Relaxed structures: Mg2RhAu

One point defect at a time was put into Mg2RhAu: Rh vacancy; Mg-on-Rh antisite. The perfect cell has 32 atoms. Its lattice was held, and the atoms relaxed.

Mg2RhAu (P4/mmm), relaxed in r2SCAN:
{"group": "P4/mmm", "cell": {"a": 3.239, "c": 6.069}, "sites": [["Au", "1d", 0.5, 0.5, 0.5], ["Mg", "2g", 0, 0, 0.2341], ["Rh", "1c", 0.5, 0.5, 0]]}

Mg2RhAu (P4/mmm), relaxed in PBEsol:
{"group": "P4/mmm", "cell": {"a": 3.234, "c": 6.03}, "sites": [["Au", "1d", 0.5, 0.5, 0.5], ["Mg", "2g", 0, 0, 0.2346], ["Rh", "1c", 0.5, 0.5, 0]]}

A neutral Rh vacancy in Mg2RhAu (P4/mmm), 32-atom cell, relaxed in r2SCAN:
{"group": "I4/mmm", "cell": {"a": 9.161, "c": 12.139}, "sites": [["Au", "4d", 0, 0.5, 0.25], ["Au", "4e", 0, 0, 0.255], ["Au", "8f", 0.25, 0.25, 0.25], ["Mg", "16n", 0, 0.2458, 0.1164], ["Mg", "16n", 0, 0.2507, 0.3828], ["Rh", "2b", 0, 0, 0.5], ["Rh", "4c", 0, 0.5, 0], ["Rh", "8h", 0.2482, 0.2482, 0.5]]}

A neutral Rh vacancy in Mg2RhAu (P4/mmm), 32-atom cell, relaxed in PBEsol:
{"group": "I4/mmm", "cell": {"a": 9.146, "c": 12.06}, "sites": [["Au", "4d", 0, 0.5, 0.25], ["Au", "4e", 0, 0, 0.2557], ["Au", "8f", 0.25, 0.25, 0.25], ["Mg", "16n", 0, 0.2454, 0.1166], ["Mg", "16n", 0, 0.251, 0.3824], ["Rh", "2b", 0, 0, 0.5], ["Rh", "4c", 0, 0.5, 0], ["Rh", "8h", 0.2478, 0.2478, 0.5]]}

A neutral Mg-on-Rh antisite in Mg2RhAu (P4/mmm), 32-atom cell, relaxed in r2SCAN:
{"group": "I4/mmm", "cell": {"a": 9.161, "c": 12.139}, "sites": [["Au", "4d", 0, 0.5, 0.25], ["Au", "4e", 0, 0, 0.2467], ["Au", "8f", 0.25, 0.25, 0.25], ["Mg", "2a", 0, 0, 0], ["Mg", "16n", 0, 0.2478, 0.3834], ["Mg", "16n", 0, 0.2611, 0.1218], ["Rh", "2b", 0, 0, 0.5], ["Rh", "4c", 0, 0.5, 0], ["Rh", "8h", 0.246, 0.246, 0]]}

A neutral Mg-on-Rh antisite in Mg2RhAu (P4/mmm), 32-atom cell, relaxed in PBEsol:
{"group": "I4/mmm", "cell": {"a": 9.146, "c": 12.06}, "sites": [["Au", "4d", 0, 0.5, 0.25], ["Au", "4e", 0, 0, 0.2474], ["Au", "8f", 0.25, 0.25, 0.25], ["Mg", "2a", 0, 0, 0], ["Mg", "16n", 0, 0.2481, 0.3832], ["Mg", "16n", 0, 0.2608, 0.122], ["Rh", "2b", 0, 0, 0.5], ["Rh", "4c", 0, 0.5, 0], ["Rh", "8h", 0.2461, 0.2461, 0]]}
